Crystal record: Sc3NiIn2 (P4/mmm)

Sc3NiIn2 was modelled from Sc3NiZn2 (P4/mmm) by replacing Zn by In.

Method
Structure relaxed by r2SCAN in our DFT code. Also run on that structure: the hybrid HSE06 (our DFT code). Relaxed separately: PBEsol (our DFT code).

Computing times, on virtual CPUs of a shared Intel Xeon server
Method | k-points | One run
r2SCAN (our DFT code) | 11×11×4 | 1.7 min on 2 CPUs
PBEsol (our DFT code) | 11×11×4 | 2.1 min on 1 CPU
MS0 (VASP) | 11×11×4 | not given
r2SCAN+rVV10 (our DFT code) | 11×11×4 | 68 s on 1 CPU
HSE06 (our DFT code) | 9×9×3 | 3.1 min on 6 CPUs
PBEsol+DMFT (w2dynamics) | 12×12×4 | not given
One run is the wall time to compute the 6-atom cell from scratch, at fixed geometry with those k-points, plus any analysis of its bands, orbitals and charges, which differs between methods. DMFT's k-points and times are for primitive cells, which can have fewer atoms, and one run covers its bands and all the iterations of its loop.

r2SCAN tends to overstate a metal's moments. The plasma energy is the unscreened one, from the bands' slopes on the Fermi surface, which was sampled on a fine grid of its own, and not on the k-mesh. It is not the plasmon's energy, which is shifted by transitions between bands. Among metals that have been measured, Drude fits to optical data mostly come within 10% of such values for simple and noble metals. They are up to about 40% lower for transition metals and their compounds, and lower still for strongly correlated ones. The mean over directions is a root mean square. HSE06 tends to make a metal's bands too wide and its moments too large, so a GGA is often nearer to measurement. The spins were started parallel, and another order may lie lower.

Structure
The crystal is tetragonal (P4/mmm). Its primitive cell in POSCAR format:
Sc3NiIn2
1.0
3.226 0 0
0 3.226 0
0 0 11.5753
Sc Ni In
3 1 2
Direct
0 0 0
0 0 0.3695
0 0 0.6305
0.5 0.5 0.5
0.5 0.5 0.1833
0.5 0.5 0.8167

Properties
Formation energy (eV/atom): r2SCAN gives −0.542, PBEsol gives −0.507
Spin moment per atom (μB): r2SCAN gives 0.10, HSE06 gives 0.10, PBEsol gives 0.05
Volume per atom (Å³): r2SCAN gives 20.08, PBEsol gives 19.51
Drude plasma energy (mean over directions), in eV: r2SCAN gives 4.29, PBEsol gives 4.08

It has no band gap in r2SCAN. It has none in HSE06 either. Dynamical mean-field theory (PBEsol+DMFT in w2dynamics; U = 8.5 eV and J = 0.93 eV on Ni d) describes the paramagnet at 600 K. Such results depend on U and J. The paramagnet is a Fermi liquid. It has a mass enhancement of 1.0 and no large unscreened d moment.

Stability
At 0 K, PBEsol finds no imaginary vibration at the zone centre.